GaSiSbN4 (R3)

GaSiSbN4 was derived from BSiPN4 (R3) by replacing P by Sb, then replacing B by Ga.

Method
VASP relaxed the cell in HSE06, with PBE PAW potentials (N, Si, Ga_d, Sb_GW), a 520 eV cutoff, Gaussian smearing of 0.02 eV, 25% exact exchange screened at 0.2 1/Å, and energies, forces and stresses corrected to twice the k-points along each axis by r2SCAN's change. That geometry also served for RPA@r2SCAN (VASP). A copy was also relaxed with r2SCAN (VASP).

Computing times, on virtual CPUs of a shared Intel Xeon server
Method | k-points | One run
HSE06 (VASP) | 3×3×3 | not given
r2SCAN (VASP) | 6×6×6 | not given
MS2 (GPAW) | 6×6×6 | 4.8 min on 4 CPUs
TM (VASP) | 6×6×6 | not given
DD-RSH-CAM (VASP) | 4×4×4 | not given
RPA@r2SCAN (VASP) | n/a | not given
One run is the wall time to compute the 7-atom cell from scratch, at fixed geometry with those k-points, plus any analysis of its bands, orbitals and charges, which differs between methods. One run of DD-RSH-CAM (VASP) leaves out the run for its permittivity. Semilocal runs correct the energies, forces and stresses of HSE06 (VASP) for a coarse k-mesh, and a single run's time leaves them out. The RPA's time for a cell covers about twenty starts of its program, on the primitive cell and several k-meshes, which count as one run.

A machine-learned potential finds that this structure, once disturbed, distorts and gains at least 52 meV per atom. Spin-orbit coupling is left out of the properties listed below, though the crystal holds Sb. The RPA's numerical error is about 5 meV per atom in a crystal with a clear gap and 15 in one without, or at times three times that, so it doesn't resolve smaller differences. The HSE06 k-mesh is coarse, which can put its gap about 0.05 eV off.

Structure
The crystal is trigonal (R3). Its primitive cell in POSCAR format:
GaSiSbN4
1.0
2.6364 1.5222 4.9078
-2.6364 1.5222 4.9078
0 -3.0443 4.9078
Ga N Si Sb
1 4 1 1
Direct
0.6279 0.6279 0.6279
0.1059 0.1059 0.1059
0.949 0.2592 0.6427
0.2592 0.6427 0.949
0.6427 0.949 0.2592
0.9948 0.9948 0.9948
0.2314 0.2314 0.2314

Properties
Property | HSE06 | r2SCAN | RPA@r2SCAN
Band gap (eV) | 2.75 | 1.72 | n/a
Formation energy (eV/atom) | −0.068 | −0.136 | 0.001
Volume per atom (Å³) | 16.88 | 16.99 | n/a
Harmonic-mean electron mass (m_e) | 0.347 | 0.332 | n/a

In HSE06 the gap is indirect. The hybrid DD-RSH-CAM in the program VASP disagrees on the band gap, giving 3.54 eV.

Stability
At 0 K, the machine-learned potential PET-MAD-S 1.6 finds it unstable, with imaginary vibration at the zone centre (down to 70i cm⁻¹).